Relaxed structures: SrCa6Cd

Biaxial strain was applied to SrCa6Cd in the (001) plane. Positive strain is tensile. Indices refer to the conventional cell of the ordered crystal (P4/mmm). The atoms and the rest of the lattice relaxed, so that the only stress is the imposed one.

SrCa6Cd (P4/mmm), relaxed in PBEsol (GPAW):
{"group": "P4/mmm", "cell": {"a": 5.615, "c": 9.523}, "sites": [["Ca", "1c", 0.5, 0.5, 0], ["Ca", "1d", 0.5, 0.5, 0.5], ["Ca", "4i", 0, 0.5, 0.2881], ["Cd", "1b", 0, 0, 0.5], ["Sr", "1a", 0, 0, 0]]}

SrCa6Cd (P4/mmm), -1.6% biaxial strain in the (001) plane, relaxed in PBEsol (GPAW):
{"group": "P4/mmm", "cell": {"a": 5.526, "c": 9.75}, "sites": [["Ca", "1c", 0.5, 0.5, 0], ["Ca", "1d", 0.5, 0.5, 0.5], ["Ca", "4i", 0, 0.5, 0.2873], ["Cd", "1b", 0, 0, 0.5], ["Sr", "1a", 0, 0, 0]]}

SrCa6Cd (P4/mmm), -0.8% biaxial strain in the (001) plane, relaxed in PBEsol (GPAW):
{"group": "P4/mmm", "cell": {"a": 5.57, "c": 9.636}, "sites": [["Ca", "1c", 0.5, 0.5, 0], ["Ca", "1d", 0.5, 0.5, 0.5], ["Ca", "4i", 0, 0.5, 0.2878], ["Cd", "1b", 0, 0, 0.5], ["Sr", "1a", 0, 0, 0]]}

SrCa6Cd (P4/mmm), +0.8% biaxial strain in the (001) plane, relaxed in PBEsol (GPAW):
{"group": "P4/mmm", "cell": {"a": 5.66, "c": 9.408}, "sites": [["Ca", "1c", 0.5, 0.5, 0], ["Ca", "1d", 0.5, 0.5, 0.5], ["Ca", "4i", 0, 0.5, 0.2881], ["Cd", "1b", 0, 0, 0.5], ["Sr", "1a", 0, 0, 0]]}

SrCa6Cd (P4/mmm), +1.6% biaxial strain in the (001) plane, relaxed in PBEsol (GPAW):
{"group": "P4/mmm", "cell": {"a": 5.705, "c": 9.296}, "sites": [["Ca", "1c", 0.5, 0.5, 0], ["Ca", "1d", 0.5, 0.5, 0.5], ["Ca", "4i", 0, 0.5, 0.2878], ["Cd", "1b", 0, 0, 0.5], ["Sr", "1a", 0, 0, 0]]}

SrCa6Cd (P4/mmm), +1.6% biaxial strain in the (001) plane, other dimensions held, relaxed in PBEsol (GPAW):
{"group": "P4/mmm", "cell": {"a": 5.705, "c": 9.522}, "sites": [["Ca", "1c", 0.5, 0.5, 0], ["Ca", "1d", 0.5, 0.5, 0.5], ["Ca", "4i", 0, 0.5, 0.2887], ["Cd", "1b", 0, 0, 0.5], ["Sr", "1a", 0, 0, 0]]}
